Co4Zr3Ge6 (I4/mmm)

The starting structure is that of Zr3Cu4Si6 (I4/mmm), with Cu replaced by Co, and Si replaced by Ge.

VASP relaxed the atoms and the lattice in PBE, with PBE PAW potentials (Co, Ge_d, Zr_sv), a 520 eV cutoff, Gaussian smearing of 0.1 eV and 7×7×7 k-points along the computed cell's own vectors. The spins are collinear and spin–orbit coupling is left out, so no moment has an orbital part. An atom's moment is the part within a sphere round it, so the atoms' moments needn't add up to the cell's.

Computing times, on virtual CPUs of a shared Intel Xeon server
Method | k-points | Work | Runs | Total CPU time
PBE (VASP) | 7×7×7 | 1 cell of 13 atoms, relaxed | 6 | 4.3 h
A total includes any relaxation, mostly from another method's geometry, and further runs for band edges, spin states, other properties or references, whose cells and meshes can differ.

The PBE formation energy is against the pure elements, each relaxed by the same method, and has no fitted corrections. In a test on known compounds, such values lay typically 0.05 eV per atom from measured enthalpies, and over 0.18 in one case of ten. It doesn't show whether the crystal is stable against other compounds.

The crystal is tetragonal, I4/mmm (No. 139), with a = 3.816 Å, c = 27.976 Å. These and the sites are of the conventional cell, and the computed one has 13 atoms.

Element | Site | Position | Spin moment in PBE (μB)
Co | 8g | 0, 1/2, 0.0901 | 0.00
Ge | 4d | 0, 1/2, 1/4 | 0.00
Ge | 4e | 0, 0, 0.4562 | 0.00
Ge | 4e | 0, 0, 0.1404 | 0.00
Zr | 2a | 0, 0, 0 | 0.00
Zr | 4e | 0, 0, 0.3288 | 0.00

Property | Method and value
Net spin moment of the 13-atom cell | PBE gives 0.00 μB
Formation energy | PBE gives −0.522 eV/atom
Volume | PBE gives 15.67 Å³ per atom

In PBE the state given has no atom with a moment of 0.1 μB or more, and no gap or one of under 0.1 eV. Its spins started with sizes of 2.5 μB on Co. The crystal was first relaxed from a start with parallel spins, and two other patterns of signs were then tried at that geometry. Both ended with much the same moments as the first. An order that wasn't tried may lie lower. The relaxation kept the symmetry of the atoms and their starting spins. Any distortions of under 0.02 Å were then averaged out.